Relaxed structures: Ca2Pt2Sn

In Ca2Pt2Sn, every Sn atom was replaced by Ga or Cd. Each began in the structure of Ca2Pt2Sn, and the atoms and the lattice relaxed within its symmetry.

Ca2Pt2Sn (Immm), relaxed in BEEF-vdW (VASP):
{"group": "Immm", "cell": {"a": 4.525, "b": 5.858, "c": 8.883}, "sites": [["Ca", "4i", 0, 0, 0.3007], ["Pt", "4g", 0, 0.2676, 0], ["Sn", "2b", 0, 0.5, 0.5]]}

Ca2Pt2Sn (Immm), relaxed in HSE12 (our DFT code):
{"group": "Immm", "cell": {"a": 4.445, "b": 5.735, "c": 8.913}, "sites": [["Ca", "4i", 0, 0, 0.3029], ["Pt", "4g", 0, 0.2623, 0], ["Sn", "2b", 0, 0.5, 0.5]]}

Ca2Pt2Sn (Immm), relaxed in HSE06 (our DFT code):
{"group": "Immm", "cell": {"a": 4.45, "b": 5.736, "c": 8.914}, "sites": [["Ca", "4i", 0, 0, 0.3024], ["Pt", "4g", 0, 0.2633, 0], ["Sn", "2b", 0, 0.5, 0.5]]}

Ca2Pt2Ga (Immm), relaxed in BEEF-vdW (VASP):
{"group": "Immm", "cell": {"a": 4.276, "b": 5.78, "c": 8.905}, "sites": [["Ca", "4i", 0, 0, 0.3036], ["Ga", "2b", 0, 0.5, 0.5], ["Pt", "4g", 0, 0.2568, 0]]}

Ca2Pt2Ga (Immm), relaxed in HSE12 (our DFT code):
{"group": "Immm", "cell": {"a": 4.204, "b": 5.69, "c": 8.922}, "sites": [["Ca", "4i", 0, 0, 0.3053], ["Ga", "2b", 0, 0.5, 0.5], ["Pt", "4g", 0, 0.2524, 0]]}

Ca2Pt2Ga (Immm), relaxed in HSE06 (our DFT code):
{"group": "Immm", "cell": {"a": 4.212, "b": 5.686, "c": 8.923}, "sites": [["Ca", "4i", 0, 0, 0.3051], ["Ga", "2b", 0, 0.5, 0.5], ["Pt", "4g", 0, 0.253, 0]]}

Ca2Pt2Cd (Immm), relaxed in BEEF-vdW (VASP):
{"group": "Immm", "cell": {"a": 4.52, "b": 6.05, "c": 8.566}, "sites": [["Ca", "4i", 0, 0, 0.2977], ["Cd", "2b", 0, 0.5, 0.5], ["Pt", "4g", 0, 0.278, 0]]}

Ca2Pt2Ga (Immm), held on the lattice of Ca2Pt2Sn, relaxed in r2SCAN (our DFT code):
{"group": "Immm", "cell": {"a": 4.45, "b": 5.738, "c": 8.846}, "sites": [["Ca", "4i", 0, 0, 0.3059], ["Ga", "2b", 0, 0.5, 0.5], ["Pt", "4g", 0, 0.2509, 0]]}

Ca2Pt2Ga (Immm), held on the lattice of Ca2Pt2Sn, relaxed in PBEsol (our DFT code):
{"group": "Immm", "cell": {"a": 4.439, "b": 5.685, "c": 8.752}, "sites": [["Ca", "4i", 0, 0, 0.3051], ["Ga", "2b", 0, 0.5, 0.5], ["Pt", "4g", 0, 0.2527, 0]]}

Ca2Pt2Ga (Immm), held on the lattice of Ca2Pt2Sn, relaxed in BEEF-vdW (VASP):
{"group": "Immm", "cell": {"a": 4.524, "b": 5.859, "c": 8.885}, "sites": [["Ca", "4i", 0, 0, 0.305], ["Ga", "2b", 0, 0.5, 0.5], ["Pt", "4g", 0, 0.2533, 0]]}

Ca2Pt2Ga (Immm), held on the lattice of Ca2Pt2Sn, relaxed in HSE06 (our DFT code):
{"group": "Immm", "cell": {"a": 4.449, "b": 5.738, "c": 8.913}, "sites": [["Ca", "4i", 0, 0, 0.306], ["Ga", "2b", 0, 0.5, 0.5], ["Pt", "4g", 0, 0.2499, 0]]}
